Relaxed structures: Ge2SiC

The amount of Ga in Ge2SiC was varied, by putting it in place of one Si atom (next to 3 C and 1 Si) in cells of 32 and 16 atoms. In each cell the atoms and the lattice relaxed.

Ge2SiC (R3m), relaxed in r2SCAN (VASP):
{"group": "R3m", "cell": {"a": 3.574, "c": 36.196}, "sites": [["C", "3a", 0, 0, 0.636], ["C", "3a", 0, 0, 0.6795], ["Ge", "3a", 0, 0, 0.1212], ["Ge", "3a", 0, 0, 0.1877], ["Ge", "3a", 0, 0, 0.8836], ["Ge", "3a", 0, 0, 0.9509], ["Si", "3a", 0, 0, 0.3632], ["Si", "3a", 0, 0, 0.4278]]}

Ge2SiC (R3m), relaxed in PBEsol (Quantum ESPRESSO):
{"group": "R3m", "cell": {"a": 3.533, "c": 36.429}, "sites": [["C", "3a", 0, 0, 0.3207], ["C", "3a", 0, 0, 0.3637], ["Ge", "3a", 0, 0, 0.0481], ["Ge", "3a", 0, 0, 0.115], ["Ge", "3a", 0, 0, 0.8127], ["Ge", "3a", 0, 0, 0.8787], ["Si", "3a", 0, 0, 0.5734], ["Si", "3a", 0, 0, 0.6376]]}

Ga substituting for Si (next to 3 C and 1 Si) in Ge2SiC (R3m), 12.5% Ga, relaxed in r2SCAN (VASP):
{"group": "R3m", "cell": {"a": 7.114, "c": 36.58}, "sites": [["C", "3a", 0, 0, 0.8209], ["C", "3a", 0, 0, 0.8637], ["C", "9b", 0.1693, 0.3387, 0.197], ["C", "9b", 0.1741, 0.3482, 0.1542], ["Ga", "3a", 0, 0, 0.1363], ["Ge", "3a", 0, 0, 0.3123], ["Ge", "3a", 0, 0, 0.3783], ["Ge", "3a", 0, 0, 0.5501], ["Ge", "3a", 0, 0, 0.616], ["Ge", "9b", 0.0004, 0.5002, 0.3784], ["Ge", "9b", 0.0008, 0.5004, 0.6158], ["Ge", "9b", 0.0013, 0.5007, 0.3126], ["Ge", "9b", 0.167, 0.334, 0.882], ["Si", "3a", 0, 0, 0.0715], ["Si", "9b", 0.0008, 0.5004, 0.0729], ["Si", "9b", 0.0115, 0.5057, 0.1374]]}

Ga substituting for Si (next to 3 C and 1 Si) in Ge2SiC (R3m), 12.5% Ga, relaxed in PBEsol (Quantum ESPRESSO):
{"group": "R3m", "cell": {"a": 7.063, "c": 36.685}, "sites": [["C", "3a", 0, 0, 0.3209], ["C", "3a", 0, 0, 0.3635], ["C", "9b", 0.1691, 0.3381, 0.6969], ["C", "9b", 0.174, 0.348, 0.6544], ["Ga", "3a", 0, 0, 0.6368], ["Ge", "3a", 0, 0, 0.0497], ["Ge", "3a", 0, 0, 0.1154], ["Ge", "3a", 0, 0, 0.8124], ["Ge", "3a", 0, 0, 0.8781], ["Ge", "9b", 0.0005, 0.5003, 0.8783], ["Ge", "9b", 0.0011, 0.5005, 0.1151], ["Ge", "9b", 0.0014, 0.5007, 0.8128], ["Ge", "9b", 0.1671, 0.3342, 0.3816], ["Si", "3a", 0, 0, 0.5721], ["Si", "9b", 0.0009, 0.5005, 0.5735], ["Si", "9b", 0.0106, 0.5053, 0.6378]]}

Ga substituting for Si (next to 3 C and 1 Si) in Ge2SiC (R3m), 25% Ga, relaxed in r2SCAN (VASP):
16
Lattice="3.5817 0 0 -1.7908 3.1018 0 -1.7908 -1.0339 24.5051" pbc="T T T"
C 1.791 1.034 0.349
Ga 0 2.068 1.083
Si 0 2.068 3.52
Ge 0 0 4.541
Ge 0 0 6.96
Ge 1.791 1.034 8.045
Ge 1.791 1.034 10.48
C 0 2.068 11.167
C 0 2.068 12.737
Si 0 0 13.366
Si 0 0 15.704
Ge -1.791 1.034 16.671
Ge -1.791 1.034 19.086
Ge 0 2.068 20.173
Ge 0 2.068 22.634
C 0 0 23.4

Ga substituting for Si (next to 3 C and 1 Si) in Ge2SiC (R3m), 25% Ga, relaxed in PBEsol (Quantum ESPRESSO):
16
Lattice="3.5478 0 0 -1.7739 3.0725 0 -1.7739 -1.0242 24.6201" pbc="T T T"
C 1.774 1.024 0.345
Ga 0 2.048 1.052
Si 0 2.048 3.494
Ge 0 0 4.573
Ge 0 0 6.993
Ge 1.774 1.024 8.135
Ge 1.774 1.024 10.575
C 0 2.048 11.233
C 0 2.048 12.797
Si 0 0 13.401
Si 0 0 15.74
Ge -1.774 1.024 16.752
Ge -1.774 1.024 19.166
Ge 0 2.048 20.295
Ge 0 2.048 22.751
C 0 0 23.504
